Relaxed structures: CuSn3O4

Biaxial strain was applied to CuSn3O4 in the (001) plane. Positive strain is tensile. Indices refer to the conventional cell of the ordered crystal (P4mm). The atoms and the rest of the lattice relaxed, so that the only stress is the imposed one.

CuSn3O4 (P4mm), -2% biaxial strain in the (001) plane, relaxed in r2SCAN+rVV10 (VASP):
{"group": "P4mm", "cell": {"a": 3.722, "c": 18.287}, "sites": [["Cu", "1b", 0.5, 0.5, 0.2214], ["Cu", "1b", 0.5, 0.5, 0.4608], ["O", "2c", 0, 0.5, 0.0051], ["O", "2c", 0, 0.5, 0.243], ["O", "2c", 0, 0.5, 0.4855], ["O", "2c", 0, 0.5, 0.7459], ["Sn", "1a", 0, 0, 0.0716], ["Sn", "1a", 0, 0, 0.3085], ["Sn", "1a", 0, 0, 0.5472], ["Sn", "1a", 0, 0, 0.8094], ["Sn", "1b", 0.5, 0.5, 0.6802], ["Sn", "1b", 0.5, 0.5, 0.9418]]}

CuSn3O4 (P4mm), -2% biaxial strain in the (001) plane, relaxed in rev-vdW-DF2 (VASP):
{"group": "P4mm", "cell": {"a": 3.765, "c": 18.479}, "sites": [["Cu", "1b", 0.5, 0.5, 0.2203], ["Cu", "1b", 0.5, 0.5, 0.4585], ["O", "2c", 0, 0.5, 0.0083], ["O", "2c", 0, 0.5, 0.2415], ["O", "2c", 0, 0.5, 0.4819], ["O", "2c", 0, 0.5, 0.7467], ["Sn", "1a", 0, 0, 0.0749], ["Sn", "1a", 0, 0, 0.3077], ["Sn", "1a", 0, 0, 0.5447], ["Sn", "1a", 0, 0, 0.8103], ["Sn", "1b", 0.5, 0.5, 0.6814], ["Sn", "1b", 0.5, 0.5, 0.9455]]}

CuSn3O4 (P4mm), -1% biaxial strain in the (001) plane, relaxed in r2SCAN+rVV10 (VASP):
{"group": "P4mm", "cell": {"a": 3.76, "c": 18.149}, "sites": [["Cu", "1b", 0.5, 0.5, 0.2224], ["Cu", "1b", 0.5, 0.5, 0.4615], ["O", "2c", 0, 0.5, 0.0057], ["O", "2c", 0, 0.5, 0.2426], ["O", "2c", 0, 0.5, 0.4847], ["O", "2c", 0, 0.5, 0.7458], ["Sn", "1a", 0, 0, 0.0722], ["Sn", "1a", 0, 0, 0.3078], ["Sn", "1a", 0, 0, 0.5461], ["Sn", "1a", 0, 0, 0.8092], ["Sn", "1b", 0.5, 0.5, 0.6803], ["Sn", "1b", 0.5, 0.5, 0.9428]]}

CuSn3O4 (P4mm), -1% biaxial strain in the (001) plane, relaxed in rev-vdW-DF2 (VASP):
{"group": "P4mm", "cell": {"a": 3.803, "c": 18.3}, "sites": [["Cu", "1b", 0.5, 0.5, 0.2213], ["Cu", "1b", 0.5, 0.5, 0.4588], ["O", "2c", 0, 0.5, 0.0091], ["O", "2c", 0, 0.5, 0.2412], ["O", "2c", 0, 0.5, 0.481], ["O", "2c", 0, 0.5, 0.7465], ["Sn", "1a", 0, 0, 0.0758], ["Sn", "1a", 0, 0, 0.3072], ["Sn", "1a", 0, 0, 0.5436], ["Sn", "1a", 0, 0, 0.8101], ["Sn", "1b", 0.5, 0.5, 0.6813], ["Sn", "1b", 0.5, 0.5, 0.9464]]}

CuSn3O4 (P4mm), +1% biaxial strain in the (001) plane, relaxed in r2SCAN+rVV10 (VASP):
{"group": "P4mm", "cell": {"a": 3.836, "c": 17.808}, "sites": [["Cu", "1b", 0.5, 0.5, 0.2246], ["Cu", "1b", 0.5, 0.5, 0.4612], ["O", "2c", 0, 0.5, 0.008], ["O", "2c", 0, 0.5, 0.2422], ["O", "2c", 0, 0.5, 0.482], ["O", "2c", 0, 0.5, 0.7454], ["Sn", "1a", 0, 0, 0.0747], ["Sn", "1a", 0, 0, 0.307], ["Sn", "1a", 0, 0, 0.5429], ["Sn", "1a", 0, 0, 0.8088], ["Sn", "1b", 0.5, 0.5, 0.6802], ["Sn", "1b", 0.5, 0.5, 0.9454]]}

CuSn3O4 (P4mm), +1% biaxial strain in the (001) plane, relaxed in rev-vdW-DF2 (VASP):
{"group": "P4mm", "cell": {"a": 3.88, "c": 17.844}, "sites": [["Cu", "1b", 0.5, 0.5, 0.2228], ["Cu", "1b", 0.5, 0.5, 0.4575], ["O", "2c", 0, 0.5, 0.0127], ["O", "2c", 0, 0.5, 0.2403], ["O", "2c", 0, 0.5, 0.4775], ["O", "2c", 0, 0.5, 0.746], ["Sn", "1a", 0, 0, 0.0801], ["Sn", "1a", 0, 0, 0.3063], ["Sn", "1a", 0, 0, 0.5399], ["Sn", "1a", 0, 0, 0.8098], ["Sn", "1b", 0.5, 0.5, 0.6805], ["Sn", "1b", 0.5, 0.5, 0.9501]]}

CuSn3O4 (P4mm), +2% biaxial strain in the (001) plane, relaxed in r2SCAN+rVV10 (VASP):
{"group": "P4mm", "cell": {"a": 3.873, "c": 17.593}, "sites": [["Cu", "1b", 0.5, 0.5, 0.2252], ["Cu", "1b", 0.5, 0.5, 0.4607], ["O", "2c", 0, 0.5, 0.0096], ["O", "2c", 0, 0.5, 0.2418], ["O", "2c", 0, 0.5, 0.4804], ["O", "2c", 0, 0.5, 0.7454], ["Sn", "1a", 0, 0, 0.0765], ["Sn", "1a", 0, 0, 0.3063], ["Sn", "1a", 0, 0, 0.541], ["Sn", "1a", 0, 0, 0.8088], ["Sn", "1b", 0.5, 0.5, 0.6801], ["Sn", "1b", 0.5, 0.5, 0.9471]]}

CuSn3O4 (P4mm), +2% biaxial strain in the (001) plane, relaxed in rev-vdW-DF2 (VASP):
{"group": "P4mm", "cell": {"a": 3.918, "c": 17.608}, "sites": [["Cu", "1b", 0.5, 0.5, 0.2241], ["Cu", "1b", 0.5, 0.5, 0.4564], ["O", "2c", 0, 0.5, 0.0146], ["O", "2c", 0, 0.5, 0.2403], ["O", "2c", 0, 0.5, 0.4753], ["O", "2c", 0, 0.5, 0.7456], ["Sn", "1a", 0, 0, 0.0822], ["Sn", "1a", 0, 0, 0.3062], ["Sn", "1a", 0, 0, 0.5376], ["Sn", "1a", 0, 0, 0.8097], ["Sn", "1b", 0.5, 0.5, 0.6801], ["Sn", "1b", 0.5, 0.5, 0.9519]]}

CuSn3O4 (P4mm), +2% biaxial strain in the (001) plane, other dimensions held, relaxed in r2SCAN+rVV10 (VASP):
{"group": "P4mm", "cell": {"a": 3.873, "c": 18.002}, "sites": [["Cu", "1b", 0.5, 0.5, 0.2255], ["Cu", "1b", 0.5, 0.5, 0.464], ["O", "2c", 0, 0.5, 0.0074], ["O", "2c", 0, 0.5, 0.2418], ["O", "2c", 0, 0.5, 0.4831], ["O", "2c", 0, 0.5, 0.7454], ["Sn", "1a", 0, 0, 0.0727], ["Sn", "1a", 0, 0, 0.3051], ["Sn", "1a", 0, 0, 0.5426], ["Sn", "1a", 0, 0, 0.8074], ["Sn", "1b", 0.5, 0.5, 0.6813], ["Sn", "1b", 0.5, 0.5, 0.946]]}

CuSn3O4 (P4mm), +2% biaxial strain in the (001) plane, other dimensions held, relaxed in rev-vdW-DF2 (VASP):
{"group": "P4mm", "cell": {"a": 3.918, "c": 18.095}, "sites": [["Cu", "1b", 0.5, 0.5, 0.2236], ["Cu", "1b", 0.5, 0.5, 0.4597], ["O", "2c", 0, 0.5, 0.0128], ["O", "2c", 0, 0.5, 0.2399], ["O", "2c", 0, 0.5, 0.4781], ["O", "2c", 0, 0.5, 0.746], ["Sn", "1a", 0, 0, 0.0786], ["Sn", "1a", 0, 0, 0.304], ["Sn", "1a", 0, 0, 0.5389], ["Sn", "1a", 0, 0, 0.8084], ["Sn", "1b", 0.5, 0.5, 0.6819], ["Sn", "1b", 0.5, 0.5, 0.9514]]}
